Computed properties of LuInV2O8 (I-4)

LuInV2O8 was built from LuVO4 (I41/a) by replacing 50% of the Lu by In in an ordered pattern.

r2SCAN: meta-GGA DFT (our DFT code), gave the structure
HSE06: hybrid DFT (our DFT code), at the r2SCAN geometry
PBEsol: plane-wave DFT (our DFT code), relaxed for itself
PBEsol+U: local-orbital DFT (SIESTA; U = 2.5 eV on V 3d), relaxed for itself

Computing times, on virtual CPUs of a shared AMD EPYC server
Method | k-points | One run
r2SCAN (our DFT code) | 6×6×6 | 88 s on 1 CPU
PBEsol (our DFT code) | 6×6×6 | 50 s on 1 CPU
PBEsol+U (SIESTA) | 6×6×6 | not given
r2SCAN+D3(BJ)-ATM (our DFT code) | 6×6×6 | 42 s on 1 CPU
HSE06 (our DFT code) | 3×3×3 | 53 s on 1 CPU
DD-r2SCANH (our DFT code) | 3×3×3 | 83 s on 1 CPU
One run is the wall time to compute the 12-atom cell from scratch, at fixed geometry with those k-points, plus any analysis of its bands, orbitals and charges, which differs between methods. One run of DD-r2SCANH (our DFT code) leaves out the run for its permittivity.

Tetragonal, I-4 (No. 82), with a = 4.935 Å, c = 10.966 Å
O 8g (0.244, 0.346, 0.0817), 8g (0.344, 0.258, 0.3302)
V 2d (1/2, 0, 1/4), 2b (0, 0, 1/2)
In 2c (0, 1/2, 1/4)
Lu 2a (0, 0, 0)

Lu has 8 O at 2.27 to 2.34 Å; V has 4 O at 1.72 to 1.73 Å; In has 8 O at 2.25 to 2.33 Å.

Band gap (eV): r2SCAN gives 2.44, HSE06 gives 3.58, PBEsol gives 2.01, PBEsol+U gives 2.00
Formation energy (eV/atom): r2SCAN gives −2.731, PBEsol gives −2.531
Volume per atom (Å³): r2SCAN gives 11.13, PBEsol gives 11.05, PBEsol+U gives 11.20
Mean static permittivity: r2SCAN gives 17.7, PBEsol gives 18.9
Bulk modulus (GPa): PBEsol gives 161
Long-wavelength refractive index: r2SCAN gives 2.26, PBEsol gives 2.38
Shear modulus (GPa): PBEsol gives 50
Debye temperature from elasticity (K): PBEsol gives 417

In r2SCAN the gap is direct; the valence edge is mainly O p; the conduction edge is mainly V d.

At 0 K, r2SCAN finds no imaginary vibration at the zone centre.